Relaxed structures: Cs2AuBi

Biaxial strain was applied to Cs2AuBi in the (001) plane. Positive strain is tensile. The atoms and the rest of the lattice relaxed, so that the only stress is the imposed one.

Cs2AuBi (Cmcm), relaxed in HSE06 (VASP):
{"group": "Cmcm", "cell": {"a": 11.947, "b": 8.109, "c": 7.495}, "sites": [["Au", "4a", 0, 0, 0], ["Bi", "4c", 0, 0.2477, 0.25], ["Cs", "8g", 0.1653, 0.3139, 0.75]]}

Cs2AuBi (Cmcm), -1.5% biaxial strain in the (001) plane, relaxed in HSE06 (VASP):
{"group": "Cmcm", "cell": {"a": 11.766, "b": 7.987, "c": 7.618}, "sites": [["Au", "4a", 0, 0, 0], ["Bi", "4c", 0, 0.2475, 0.25], ["Cs", "8g", 0.166, 0.3136, 0.75]]}

Cs2AuBi (Cmcm), -1.5% biaxial strain in the (001) plane, relaxed in PBEsol (VASP):
{"group": "Cmcm", "cell": {"a": 11.571, "b": 7.808, "c": 7.393}, "sites": [["Au", "4a", 0, 0, 0], ["Bi", "4c", 0, 0.2572, 0.75], ["Cs", "8g", 0.1661, 0.3074, 0.25]]}

Cs2AuBi (Cmcm), -1.5% biaxial strain in the (001) plane, relaxed in r2SCAN (VASP):
{"group": "Cmcm", "cell": {"a": 11.752, "b": 7.898, "c": 7.586}, "sites": [["Au", "4a", 0, 0, 0], ["Bi", "4c", 0, 0.2517, 0.75], ["Cs", "8g", 0.1656, 0.3071, 0.25]]}

Cs2AuBi (Cmcm), +1.5% biaxial strain in the (001) plane, relaxed in HSE06 (VASP):
{"group": "Cmcm", "cell": {"a": 12.124, "b": 8.23, "c": 7.379}, "sites": [["Au", "4a", 0, 0, 0], ["Bi", "4c", 0, 0.2477, 0.25], ["Cs", "8g", 0.1643, 0.3145, 0.75]]}

Cs2AuBi (Cmcm), +1.5% biaxial strain in the (001) plane, relaxed in PBEsol (VASP):
{"group": "Cmcm", "cell": {"a": 11.924, "b": 8.046, "c": 7.162}, "sites": [["Au", "4a", 0, 0, 0], ["Bi", "4c", 0, 0.2568, 0.25], ["Cs", "8g", 0.1645, 0.3092, 0.75]]}

Cs2AuBi (Cmcm), +1.5% biaxial strain in the (001) plane, relaxed in r2SCAN (VASP):
{"group": "Cmcm", "cell": {"a": 12.11, "b": 8.139, "c": 7.362}, "sites": [["Au", "4a", 0, 0, 0], ["Bi", "4c", 0, 0.2515, 0.75], ["Cs", "8g", 0.1639, 0.308, 0.25]]}

Cs2AuBi (Cmcm), +3% biaxial strain in the (001) plane, relaxed in HSE06 (VASP):
{"group": "Cmcm", "cell": {"a": 12.303, "b": 8.352, "c": 7.274}, "sites": [["Au", "4a", 0, 0, 0], ["Bi", "4c", 0, 0.2474, 0.75], ["Cs", "8g", 0.1632, 0.3143, 0.25]]}

Cs2AuBi (Cmcm), +3% biaxial strain in the (001) plane, relaxed in PBEsol (VASP):
{"group": "Cmcm", "cell": {"a": 12.1, "b": 8.165, "c": 7.071}, "sites": [["Au", "4a", 0, 0, 0], ["Bi", "4c", 0, 0.2559, 0.75], ["Cs", "8g", 0.1633, 0.3091, 0.25]]}

Cs2AuBi (Cmcm), +3% biaxial strain in the (001) plane, relaxed in r2SCAN (VASP):
{"group": "Cmcm", "cell": {"a": 12.289, "b": 8.259, "c": 7.267}, "sites": [["Au", "4a", 0, 0, 0], ["Bi", "4c", 0, 0.2508, 0.75], ["Cs", "8g", 0.1628, 0.308, 0.25]]}

Cs2AuBi (Cmcm), +3% biaxial strain in the (001) plane, other dimensions held, relaxed in HSE06 (VASP):
{"group": "Cmcm", "cell": {"a": 12.303, "b": 8.352, "c": 7.494}, "sites": [["Au", "4a", 0, 0, 0], ["Bi", "4c", 0, 0.2421, 0.75], ["Cs", "8g", 0.1629, 0.3105, 0.25]]}

Cs2AuBi (Cmcm), +3% biaxial strain in the (001) plane, other dimensions held, relaxed in PBEsol (VASP):
{"group": "Cmcm", "cell": {"a": 12.1, "b": 8.165, "c": 7.268}, "sites": [["Au", "4a", 0, 0, 0], ["Bi", "4c", 0, 0.2512, 0.75], ["Cs", "8g", 0.1626, 0.3055, 0.25]]}

Cs2AuBi (Cmcm), +3% biaxial strain in the (001) plane, other dimensions held, relaxed in r2SCAN (VASP):
{"group": "Cmcm", "cell": {"a": 12.289, "b": 8.259, "c": 7.469}, "sites": [["Au", "4a", 0, 0, 0], ["Bi", "4c", 0, 0.246, 0.75], ["Cs", "8g", 0.1621, 0.304, 0.25]]}
